Relaxed structures: TiSi

In TiSi, every Si atom was replaced by B or Al. Each began in the structure of TiSi, and the atoms and the lattice relaxed within its symmetry.

TiAl (Pnma), held on the lattice of TiSi, relaxed in PBEsol (our DFT code):
{"group": "Pnma", "cell": {"a": 6.454, "b": 3.621, "c": 4.963}, "sites": [["Al", "4c", 0.0412, 0.25, 0.6555], ["Ti", "4c", 0.1814, 0.25, 0.1332]]}

TiAl (Pnma), held on the lattice of TiSi, relaxed in r2SCAN (our DFT code):
{"group": "Pnma", "cell": {"a": 6.505, "b": 3.635, "c": 4.987}, "sites": [["Al", "4c", 0.0408, 0.25, 0.6537], ["Ti", "4c", 0.1811, 0.25, 0.1326]]}

TiAl (Pnma), held on the lattice of TiSi, relaxed in PBE (CP2K):
{"group": "Pnma", "cell": {"a": 6.562, "b": 3.64, "c": 5.017}, "sites": [["Al", "4c", 0.0415, 0.25, 0.6533], ["Ti", "4c", 0.1803, 0.25, 0.1314]]}
